Relaxed structures: Fe8Al

In Fe8Al, one Fe atom in 24 (next to 1 Al and 13 Fe) was replaced by Co or Pt. All runs used one cell of 27 atoms, in which the atoms and the lattice relaxed.

Fe8Al (I4/mmm), spin-polarized, relaxed in r2SCAN:
{"group": "I4/mmm", "cell": {"a": 8.541, "c": 2.931}, "sites": [["Al", "2a", 0, 0, 0], ["Fe", "8h", 0.1705, 0.1705, 0.5], ["Fe", "8i", 0, 0.333, 0]]}

Co substituting for Fe (next to 1 Al and 13 Fe) in Fe8Al (I4/mmm), 1 in 24, spin-polarized, relaxed in r2SCAN:
{"group": "Imm2", "cell": {"a": 8.54, "b": 8.738, "c": 8.571}, "sites": [["Al", "2a", 0, 0, 0.0029], ["Al", "4d", 0, 0.3332, 0.9995], ["Co", "2a", 0, 0, 0.6672], ["Fe", "2a", 0, 0, 0.3317], ["Fe", "4c", 0.1672, 0.5, 0.5003], ["Fe", "4c", 0.1694, 0.5, 0.1706], ["Fe", "4c", 0.171, 0.5, 0.8293], ["Fe", "4d", 0, 0.3337, 0.6669], ["Fe", "4d", 0, 0.3337, 0.3329], ["Fe", "8e", 0.1659, 0.1659, 0.5004], ["Fe", "8e", 0.1692, 0.1646, 0.8284], ["Fe", "8e", 0.1709, 0.1673, 0.1709]]}

Co substituting for Fe (next to 1 Al and 13 Fe) in Fe8Al (I4/mmm), 1 in 24, spin-polarized, relaxed in PBEsol:
{"group": "Imm2", "cell": {"a": 8.392, "b": 8.425, "c": 8.418}, "sites": [["Al", "2b", 0, 0.5, 0.0019], ["Al", "4d", 0, 0.1661, 0.0007], ["Co", "2b", 0, 0.5, 0.6664], ["Fe", "2b", 0, 0.5, 0.3316], ["Fe", "4c", 0.1688, 0, 0.4998], ["Fe", "4c", 0.1705, 0, 0.8287], ["Fe", "4c", 0.1715, 0, 0.1712], ["Fe", "4d", 0, 0.1664, 0.3317], ["Fe", "4d", 0, 0.1665, 0.6679], ["Fe", "8e", 0.1688, 0.3333, 0.4998], ["Fe", "8e", 0.1698, 0.3336, 0.8288], ["Fe", "8e", 0.171, 0.3331, 0.1715]]}

Pt substituting for Fe (next to 1 Al and 13 Fe) in Fe8Al (I4/mmm), 1 in 24, spin-polarized, relaxed in r2SCAN:
{"group": "Imm2", "cell": {"a": 8.635, "b": 8.77, "c": 8.596}, "sites": [["Al", "2a", 0, 0, 0.9971], ["Al", "4d", 0, 0.3336, 0.0015], ["Fe", "2a", 0, 0, 0.3316], ["Fe", "4c", 0.1651, 0.5, 0.5014], ["Fe", "4c", 0.1684, 0.5, 0.8309], ["Fe", "4c", 0.17, 0.5, 0.1715], ["Fe", "4d", 0, 0.3338, 0.3316], ["Fe", "4d", 0, 0.3341, 0.6679], ["Fe", "8e", 0.1692, 0.1665, 0.1696], ["Fe", "8e", 0.1706, 0.1695, 0.4973], ["Fe", "8e", 0.1757, 0.1715, 0.8317], ["Pt", "2a", 0, 0, 0.6672]]}

Pt substituting for Fe (next to 1 Al and 13 Fe) in Fe8Al (I4/mmm), 1 in 24, spin-polarized, relaxed in PBEsol:
{"group": "Imm2", "cell": {"a": 8.457, "b": 8.489, "c": 8.481}, "sites": [["Al", "2a", 0, 0, 0.001], ["Al", "4d", 0, 0.3354, 0.0024], ["Fe", "2a", 0, 0, 0.3319], ["Fe", "4c", 0.1676, 0.5, 0.5002], ["Fe", "4c", 0.1697, 0.5, 0.8275], ["Fe", "4c", 0.1718, 0.5, 0.1723], ["Fe", "4d", 0, 0.3339, 0.6672], ["Fe", "4d", 0, 0.3342, 0.3311], ["Fe", "8e", 0.1703, 0.1657, 0.1714], ["Fe", "8e", 0.1733, 0.1707, 0.496], ["Fe", "8e", 0.174, 0.1708, 0.8327], ["Pt", "2a", 0, 0, 0.6654]]}
